Relaxed structures: WS2

Hydrostatic pressure was applied to WS2. The atoms and the lattice relaxed at each pressure.

WS2 (R3m), at 0.5 GPa, relaxed in PBE+D3(BJ) (GPAW):
{"group": "R3m", "cell": {"a": 3.152, "c": 17.97}, "sites": [["S", "3a", 0, 0, 0.2465], ["S", "3a", 0, 0, 0.4216], ["W", "3a", 0, 0, 0.0006]]}

WS2 (R3m), at 1 GPa, relaxed in PBE+D3(BJ) (GPAW):
{"group": "R3m", "cell": {"a": 3.149, "c": 17.857}, "sites": [["S", "3a", 0, 0, 0.2459], ["S", "3a", 0, 0, 0.4222], ["W", "3a", 0, 0, 0.0006]]}
